Relaxed structures: Pb2SeS

In strained Pb2SeS, one Se atom in 8 was replaced by Cl, As or Sb. All runs used one cell of 32 atoms, in which the atoms and the lattice normal to the strained plane relaxed.

Pb2SeS (P4/mmm), under +0.75% of biaxial strain in the (001) plane, relaxed in PBEsol (Quantum ESPRESSO):
{"group": "P4/mmm", "cell": {"a": 4.281, "c": 5.994}, "sites": [["Pb", "1a", 0, 0, 0], ["Pb", "1d", 0.5, 0.5, 0.5], ["S", "1b", 0, 0, 0.5], ["Se", "1c", 0.5, 0.5, 0]]}

Cl substituting for Se in Pb2SeS (P4/mmm), under +0.75% of biaxial strain in the (001) plane, 1 in 8, relaxed in PBEsol (Quantum ESPRESSO):
32
Lattice="8.5611 0.0094 -5.9927 -8.5611 0.0094 -5.9927 0 8.5517 5.9795" pbc="T T T"
S 0.016 4.262 -8.977
Pb 4.232 0.058 -6.026
Se -6.42 2.138 -5.999
Se -2.14 2.148 -6.001
Se 2.139 2.138 -5.999
Se 6.421 2.136 -6.001
Pb 0.054 4.237 -6.033
Cl -2.14 6.419 -6.001
Se 2.135 6.422 -6.008
Pb -6.42 2.209 -3.007
Pb -2.14 2.176 -3.007
Pb 2.139 2.209 -3.007
Pb 6.421 2.172 -3.008
S -4.297 4.253 -2.995
S 0.016 4.253 -2.995
S 4.265 4.253 -2.984
Pb -2.14 6.495 -2.953
Pb 2.138 6.45 -3.014
S -4.257 8.526 -3.002
S -0.024 8.526 -3.002
S 4.302 8.528 -2.992
Pb 0.048 0.048 -0.033
Pb 4.227 4.227 -0.04
Pb -4.279 4.281 -0.038
Pb -0.001 4.281 -0.038
Se -2.14 6.409 -0.01
Se 2.146 6.413 -0.015
Pb -4.278 8.559 -0.044
Pb -0.003 8.559 -0.044
Pb -2.14 6.484 2.925
Pb 2.142 6.441 2.978
S -0.022 8.518 3

As substituting for Se in Pb2SeS (P4/mmm), under +0.75% of biaxial strain in the (001) plane, 1 in 8, relaxed in PBEsol (Quantum ESPRESSO):
{"group": "I4/mmm", "cell": {"a": 12.107, "c": 11.938}, "sites": [["As", "2a", 0, 0, 0], ["Pb", "4d", 0, 0.5, 0.25], ["Pb", "4e", 0, 0, 0.2465], ["Pb", "8f", 0.25, 0.25, 0.25], ["Pb", "8i", 0, 0.2454, 0], ["Pb", "8j", 0, 0.2507, 0.5], ["S", "16n", 0, 0.2502, 0.2503], ["Se", "2b", 0, 0, 0.5], ["Se", "4c", 0, 0.5, 0], ["Se", "8h", 0.2497, 0.2497, 0.5]]}

Sb substituting for Se in Pb2SeS (P4/mmm), under +0.75% of biaxial strain in the (001) plane, 1 in 8, relaxed in PBEsol (Quantum ESPRESSO):
32
Lattice="8.5656 -0.0044 -6.0094 -8.5567 -0.0044 -5.9971 -0.0044 8.5656 6.0094" pbc="T T T"
S -0.026 0.028 -8.963
S 4.23 0.043 -8.986
Pb -2.09 2.067 -9.008
Pb 2.195 2.077 -9.009
Pb 4.238 0.035 -6.058
Pb 0.012 4.261 -6.053
Pb -4.29 0.001 -6.04
Pb 0.002 0.001 -6.044
Se -2.161 2.143 -5.995
Se 2.116 2.157 -5.996
Se 6.401 2.161 -6.001
Se 2.129 6.433 -5.995
S -0.03 0.033 -2.98
S 4.228 0.044 -2.966
Pb -2.095 2.08 -3.004
Pb 2.191 2.082 -3.004
S -4.321 4.303 -2.954
S -0.036 4.308 -2.956
S 4.239 4.303 -2.98
S 8.524 4.31 -2.984
Pb -6.36 6.367 -2.999
Pb 2.192 6.368 -3.004
Pb -2.069 6.342 -2.945
Pb 0.021 0.025 -0.054
Pb 4.248 4.252 -0.054
Se 2.119 2.154 0.007
Pb -4.294 4.275 -0.035
Pb -0.001 4.274 -0.036
Se -2.162 6.435 0.019
Se 2.107 6.437 0.008
Sb 6.389 6.444 0.017
Pb -2.072 6.345 2.973
